Relaxed structures: Ge3Si5

In Ge3Si5, one Ge atom in 12 (site 3 of 3) was replaced by C, As or Sb. All runs used one cell of 32 atoms, in which the atoms and the lattice relaxed.

Ge3Si5 (R3m), relaxed in PBEsol (GPAW):
{"group": "R3m", "cell": {"a": 3.911, "c": 38.231}, "sites": [["Ge", "3a", 0, 0, 0.0621], ["Ge", "3a", 0, 0, 0.6251], ["Ge", "3a", 0, 0, 0.8127], ["Si", "3a", 0, 0, 0.125], ["Si", "3a", 0, 0, 0.313], ["Si", "3a", 0, 0, 0.3743], ["Si", "3a", 0, 0, 0.5621], ["Si", "3a", 0, 0, 0.8758]]}

C substituting for Ge (site 3 of 3) in Ge3Si5 (R3m), 1 in 12, relaxed in PBEsol (GPAW):
{"group": "R3m", "cell": {"a": 7.719, "c": 37.683}, "sites": [["C", "3a", 0, 0, 0.8755], ["Ge", "3a", 0, 0, 0.4424], ["Ge", "3a", 0, 0, 0.6868], ["Ge", "9b", 0.0023, 0.5011, 0.6861], ["Ge", "9b", 0.1668, 0.3336, 0.7711], ["Ge", "9b", 0.1676, 0.3352, 0.2079], ["Si", "3a", 0, 0, 0.1261], ["Si", "3a", 0, 0, 0.1876], ["Si", "3a", 0, 0, 0.3759], ["Si", "3a", 0, 0, 0.6236], ["Si", "3a", 0, 0, 0.9284], ["Si", "9b", 0.0012, 0.5006, 0.9376], ["Si", "9b", 0.0073, 0.5036, 0.6219], ["Si", "9b", 0.1668, 0.3335, 0.7081], ["Si", "9b", 0.1716, 0.3433, 0.4616], ["Si", "9b", 0.1889, 0.3779, 0.5238]]}

As substituting for Ge (site 3 of 3) in Ge3Si5 (R3m), 1 in 12, relaxed in PBEsol (GPAW):
{"group": "R3m", "cell": {"a": 7.826, "c": 38.072}, "sites": [["As", "3a", 0, 0, 0.3746], ["Ge", "3a", 0, 0, 0.1873], ["Ge", "3a", 0, 0, 0.9381], ["Ge", "9b", 0.001, 0.5005, 0.1871], ["Ge", "9b", 0.003, 0.5015, 0.3756], ["Ge", "9b", 0.167, 0.3339, 0.2711], ["Si", "3a", 0, 0, 0.1242], ["Si", "3a", 0, 0, 0.4387], ["Si", "3a", 0, 0, 0.6256], ["Si", "3a", 0, 0, 0.6869], ["Si", "3a", 0, 0, 0.8745], ["Si", "9b", 0.0001, 0.5001, 0.8747], ["Si", "9b", 0.0068, 0.5034, 0.687], ["Si", "9b", 0.167, 0.3339, 0.7719], ["Si", "9b", 0.1671, 0.3342, 0.4571], ["Si", "9b", 0.1673, 0.3347, 0.9588]]}

Sb substituting for Ge (site 3 of 3) in Ge3Si5 (R3m), 1 in 12, relaxed in PBEsol (GPAW):
{"group": "R3m", "cell": {"a": 7.858, "c": 38.292}, "sites": [["Ge", "3a", 0, 0, 0.0631], ["Ge", "3a", 0, 0, 0.8126], ["Ge", "9b", 0, 0.5, 0.8125], ["Ge", "9b", 0.0008, 0.5004, 0.0623], ["Ge", "9b", 0.1685, 0.337, 0.9576], ["Sb", "3a", 0, 0, 0.6251], ["Si", "3a", 0, 0, 0.1256], ["Si", "3a", 0, 0, 0.3133], ["Si", "3a", 0, 0, 0.3745], ["Si", "3a", 0, 0, 0.5576], ["Si", "3a", 0, 0, 0.8756], ["Si", "9b", 0.0008, 0.5004, 0.5613], ["Si", "9b", 0.0036, 0.5018, 0.8754], ["Si", "9b", 0.1668, 0.3336, 0.4586], ["Si", "9b", 0.1673, 0.3345, 0.7087], ["Si", "9b", 0.1772, 0.3544, 0.6478]]}
